Relaxed structures: LiLa2RuO6

In LiLa2RuO6, every La atom was replaced by Sc, Y, Ce or Lu. Each began in the structure of LiLa2RuO6, and the atoms and the lattice relaxed within its symmetry.

LiLa2RuO6 (C2/m), spin-polarized, relaxed in PBEsol (VASP):
{"group": "C2/m", "cell": {"a": 9.559, "b": 5.446, "c": 5.583, "beta": 125.51}, "sites": [["La", "4i", 0.2486, 0.5, 0.2577], ["Li", "2a", 0, 0, 0], ["O", "4i", 0.2414, 0.5, 0.8282], ["O", "8j", 0.0485, 0.2536, 0.3065], ["Ru", "2d", 0, 0.5, 0.5]]}

LiLu2RuO6 (C2/m), held on the lattice of LiLa2RuO6, spin-polarized, relaxed in PBEsol (VASP):
{"group": "C2/m", "cell": {"a": 9.559, "b": 5.446, "c": 5.583, "beta": 125.51}, "sites": [["Li", "2a", 0, 0, 0], ["Lu", "4i", 0.2483, 0.5, 0.289], ["O", "4i", 0.2272, 0.5, 0.8707], ["O", "8j", 0.0766, 0.2547, 0.3394], ["Ru", "2d", 0, 0.5, 0.5]]}
